Relaxed structures: Ba2YGaS5

Biaxial strain was applied to Ba2YGaS5 in the (010) plane. Positive strain is tensile. The atoms and the rest of the lattice relaxed, so that the only stress is the imposed one.

Ba2YGaS5 (Cmc21), relaxed in PBEsol (Quantum ESPRESSO):
{"group": "Cmc2_1", "cell": {"a": 4.003, "b": 17.902, "c": 12.767}, "sites": [["Ba", "4a", 0, 0.119, 0.1811], ["Ba", "4a", 0, 0.1297, 0.8216], ["Ga", "4a", 0, 0.4435, 0.9241], ["S", "4a", 0, 0.0436, 0.5237], ["S", "4a", 0, 0.2964, 0.1605], ["S", "4a", 0, 0.3176, 0.8726], ["S", "4a", 0, 0.3493, 0.5035], ["S", "4a", 0, 0.4978, 0.2708], ["Y", "4a", 0, 0.2044, 0.5215]]}

Ba2YGaS5 (Cmc21), -0.5% biaxial strain in the (010) plane, relaxed in PBEsol (Quantum ESPRESSO):
{"group": "Cmc2_1", "cell": {"a": 3.983, "b": 18.012, "c": 12.702}, "sites": [["Ba", "4a", 0, 0.1189, 0.181], ["Ba", "4a", 0, 0.129, 0.8197], ["Ga", "4a", 0, 0.4426, 0.9255], ["S", "4a", 0, 0.0453, 0.5263], ["S", "4a", 0, 0.2952, 0.1607], ["S", "4a", 0, 0.3178, 0.8715], ["S", "4a", 0, 0.3494, 0.5025], ["S", "4a", 0, 0.4985, 0.2717], ["Y", "4a", 0, 0.2054, 0.5205]]}

Ba2YGaS5 (Cmc21), -1% biaxial strain in the (010) plane, relaxed in PBEsol (Quantum ESPRESSO):
{"group": "Cmc2_1", "cell": {"a": 3.963, "b": 18.127, "c": 12.638}, "sites": [["Ba", "4a", 0, 0.1187, 0.1809], ["Ba", "4a", 0, 0.1282, 0.8178], ["Ga", "4a", 0, 0.4417, 0.9269], ["S", "4a", 0, 0.0469, 0.5289], ["S", "4a", 0, 0.2941, 0.1609], ["S", "4a", 0, 0.318, 0.8705], ["S", "4a", 0, 0.3495, 0.5014], ["S", "4a", 0, 0.4993, 0.2727], ["Y", "4a", 0, 0.2065, 0.5196]]}

Ba2YGaS5 (Cmc21), -1.5% biaxial strain in the (010) plane, relaxed in PBEsol (Quantum ESPRESSO):
{"group": "Cmc2_1", "cell": {"a": 3.943, "b": 18.256, "c": 12.575}, "sites": [["Ba", "4a", 0, 0.1185, 0.1806], ["Ba", "4a", 0, 0.1272, 0.8156], ["Ga", "4a", 0, 0.4405, 0.9286], ["S", "4a", 0, 0.0489, 0.5317], ["S", "4a", 0, 0.2928, 0.161], ["S", "4a", 0, 0.3181, 0.8694], ["S", "4a", 0, 0.3497, 0.5], ["S", "4a", 0, 0.4998, 0.7741], ["Y", "4a", 0, 0.2077, 0.5186]]}

Ba2YGaS5 (Cmc21), -1.5% biaxial strain in the (010) plane, other dimensions held, relaxed in PBEsol (Quantum ESPRESSO):
{"group": "Cmc2_1", "cell": {"a": 3.943, "b": 17.904, "c": 12.575}, "sites": [["Ba", "4a", 0, 0.1181, 0.1813], ["Ba", "4a", 0, 0.1293, 0.8181], ["Ga", "4a", 0, 0.4432, 0.9273], ["S", "4a", 0, 0.0455, 0.5298], ["S", "4a", 0, 0.294, 0.1607], ["S", "4a", 0, 0.3179, 0.8698], ["S", "4a", 0, 0.3508, 0.5017], ["S", "4a", 0, 0.4982, 0.2718], ["Y", "4a", 0, 0.2064, 0.5192]]}
